Relaxed structures: Cs2LuAgCl6

One point defect at a time was put into Cs2LuAgCl6: Cl vacancy; Ag vacancy; Lu vacancy. The perfect cell has 40 atoms. Its lattice was held, and the atoms relaxed.

Cs2LuAgCl6 (Fm-3m), relaxed in r2SCAN:
{"group": "Fm-3m", "cell": {"a": 10.631}, "sites": [["Ag", "4a", 0, 0, 0], ["Cl", "24e", 0, 0, 0.2574], ["Cs", "8c", 0.25, 0.25, 0.25], ["Lu", "4b", 0, 0, 0.5]]}

Cs2LuAgCl6 (Fm-3m), relaxed in PBEsol:
{"group": "Fm-3m", "cell": {"a": 10.489}, "sites": [["Ag", "4a", 0, 0, 0], ["Cl", "24e", 0, 0, 0.2559], ["Cs", "8c", 0.25, 0.25, 0.25], ["Lu", "4b", 0, 0, 0.5]]}

A neutral Cl vacancy in Cs2LuAgCl6 (Fm-3m), 40-atom cell, spin-polarized, relaxed in r2SCAN:
{"group": "P4mm", "cell": {"a": 10.631, "c": 10.631}, "sites": [["Ag", "1a", 0, 0, 0], ["Ag", "1b", 0.5, 0.5, 0.1465], ["Ag", "2c", 0, 0.5, 0.5001], ["Cl", "1a", 0, 0, 0.2585], ["Cl", "1a", 0, 0, 0.7437], ["Cl", "1b", 0.5, 0.5, 0.7215], ["Cl", "2c", 0, 0.5, 0.2424], ["Cl", "2c", 0, 0.5, 0.7561], ["Cl", "4e", 0, 0.2429, 0.5013], ["Cl", "4e", 0, 0.257, 0.9963], ["Cl", "4f", 0.244, 0.5, 0.006], ["Cl", "4f", 0.2595, 0.5, 0.4722], ["Cs", "4d", 0.2429, 0.2429, 0.2437], ["Cs", "4d", 0.2545, 0.2545, 0.7519], ["Lu", "1a", 0, 0, 0.5029], ["Lu", "1b", 0.5, 0.5, 0.4861], ["Lu", "2c", 0, 0.5, 0.0011]]}

A neutral Cl vacancy in Cs2LuAgCl6 (Fm-3m), 40-atom cell, spin-polarized, relaxed in PBEsol:
{"group": "P4mm", "cell": {"a": 10.489, "c": 10.489}, "sites": [["Ag", "1a", 0, 0, 0.0015], ["Ag", "1b", 0.5, 0.5, 0.1426], ["Ag", "2c", 0, 0.5, 0.5012], ["Cl", "1a", 0, 0, 0.2576], ["Cl", "1a", 0, 0, 0.7459], ["Cl", "1b", 0.5, 0.5, 0.7211], ["Cl", "2c", 0, 0.5, 0.2442], ["Cl", "2c", 0, 0.5, 0.7551], ["Cl", "4e", 0, 0.2444, 0.5021], ["Cl", "4e", 0, 0.2556, 0.9961], ["Cl", "4f", 0.2459, 0.5, 0.007], ["Cl", "4f", 0.2581, 0.5, 0.4695], ["Cs", "4d", 0.2432, 0.2432, 0.2435], ["Cs", "4d", 0.2542, 0.2542, 0.7526], ["Lu", "1a", 0, 0, 0.5036], ["Lu", "1b", 0.5, 0.5, 0.4841], ["Lu", "2c", 0, 0.5, 0.0019]]}

A neutral Ag vacancy in Cs2LuAgCl6 (Fm-3m), 40-atom cell, spin-polarized, relaxed in r2SCAN:
{"group": "P4/m", "cell": {"a": 10.631, "c": 10.631}, "sites": [["Ag", "1a", 0, 0, 0], ["Ag", "2f", 0, 0.5, 0.5], ["Cl", "2g", 0, 0, 0.2568], ["Cl", "2h", 0.5, 0.5, 0.262], ["Cl", "4i", 0, 0.5, 0.246], ["Cl", "4j", 0.0001, 0.254, 0], ["Cl", "4j", 0.238, 0.5001, 0], ["Cl", "4k", 0.0002, 0.2432, 0.5], ["Cl", "4k", 0.2539, 0.4997, 0.5], ["Cs", "8l", 0.2566, 0.7433, 0.2432], ["Lu", "1b", 0, 0, 0.5], ["Lu", "1d", 0.5, 0.5, 0.5], ["Lu", "2e", 0, 0.5, 0]]}

A neutral Ag vacancy in Cs2LuAgCl6 (Fm-3m), 40-atom cell, spin-polarized, relaxed in PBEsol:
{"group": "P4/m", "cell": {"a": 10.489, "c": 10.489}, "sites": [["Ag", "1a", 0, 0, 0], ["Ag", "2f", 0, 0.5, 0.5], ["Cl", "2g", 0, 0, 0.2555], ["Cl", "2h", 0.5, 0.5, 0.26], ["Cl", "4i", 0, 0.5, 0.2471], ["Cl", "4j", 0, 0.7472, 0], ["Cl", "4j", 0.24, 0.5, 0], ["Cl", "4k", 0.0008, 0.7553, 0.5], ["Cl", "4k", 0.2529, 0.4995, 0.5], ["Cs", "8l", 0.2575, 0.7425, 0.2427], ["Lu", "1b", 0, 0, 0.5], ["Lu", "1d", 0.5, 0.5, 0.5], ["Lu", "2e", 0, 0.5, 0]]}

A neutral Lu vacancy in Cs2LuAgCl6 (Fm-3m), 40-atom cell, spin-polarized, relaxed in r2SCAN:
{"group": "Pm-3m", "cell": {"a": 10.631}, "sites": [["Ag", "1a", 0, 0, 0], ["Ag", "3c", 0, 0.5, 0.5], ["Cl", "6e", 0, 0, 0.2578], ["Cl", "6f", 0.226, 0.5, 0.5], ["Cl", "12h", 0, 0.2424, 0.5], ["Cs", "8g", 0.2576, 0.2576, 0.2576], ["Lu", "3d", 0, 0, 0.5]]}

A neutral Lu vacancy in Cs2LuAgCl6 (Fm-3m), 40-atom cell, spin-polarized, relaxed in PBEsol (doubtful):
{"group": "Pm-3m", "cell": {"a": 10.489}, "sites": [["Ag", "1a", 0, 0, 0], ["Ag", "3c", 0, 0.5, 0.5], ["Cl", "6e", 0, 0, 0.2567], ["Cl", "6f", 0.2265, 0.5, 0.5], ["Cl", "12h", 0, 0.2434, 0.5], ["Cs", "8g", 0.2578, 0.2578, 0.2578], ["Lu", "3d", 0, 0, 0.5]]}
